Computed properties of BaInAl2Ge (Imm2)

BaInAl2Ge was derived from BaInGa2Ge (Imm2) by replacing Ga by Al.

Structure relaxed by r2SCAN in our DFT code. Relaxed separately: PBEsol (our DFT code).

Computing times, on virtual CPUs of a shared Intel Xeon server
Method | k-points | One run
r2SCAN (our DFT code) | 8×8×8 | 1.8 min on 1 CPU
PBEsol (our DFT code) | 8×8×8 | 1.8 min on 1 CPU
r2SCAN+D3(BJ) (VASP) | 8×8×8 | not given
HSEsol (our DFT code) | 7×7×7 | 2.4 min on 4 CPUs
HSE06 (our DFT code) | 7×7×7 | 2.1 min on 4 CPUs
One run is the wall time to compute the 5-atom cell from scratch, at fixed geometry with those k-points, plus any analysis of its bands, orbitals and charges, which differs between methods.

The plasma energy is the unscreened one, from the bands' slopes on the Fermi surface, which was sampled on a fine grid of its own, and not on the k-mesh. It is not the plasmon's energy, which is shifted by transitions between bands. Among metals that have been measured, Drude fits to optical data mostly come within 10% of such values for simple and noble metals. They are up to about 40% lower for transition metals and their compounds, and lower still for strongly correlated ones. The mean over directions is a root mean square. The resistivity is only the part that phonons cause in a perfect, ordered crystal, by the Boltzmann equation with harmonic phonons and no thermal expansion. In tests, half of 74 compounds measured 1.1 to 2 times r2SCAN's value, or 1.2 to 2.1 times PBEsol's, in part from their defects. A quarter measured more, carbides often several times as much, and a few about a third less than was computed. The mean over directions is the inverse of the mean conductivity, and is near a polycrystal's value.

Orthorhombic, Imm2 (No. 44), with a = 4.801 Å, b = 4.837 Å, c = 10.759 Å
Al 2a (0, 0, 0.3684), 2b (0, 1/2, 0.2409)
Ge 2a (0, 0, 0.6091)
In 2b (1/2, 0, 0.2434)
Ba 2a (0, 0, 0.9960)

At 0 K, r2SCAN finds no imaginary vibration in a supercell of 135 atoms, though the machine-learned potential SevenNet-l3i5 finds almost no stiffness against one strain.

Formation energy (eV/atom): r2SCAN gives −0.335, PBEsol gives −0.306
Volume per atom (Å³): r2SCAN gives 24.99, PBEsol gives 24.23
Resistivity from phonons at 300 K (mean over directions), in μΩ cm: r2SCAN gives 31.1, PBEsol gives 31.7
Drude plasma energy (mean over directions), in eV: r2SCAN gives 4.20, PBEsol gives 4.18

It has no band gap in r2SCAN. It has none in HSEsol or HSE06 either.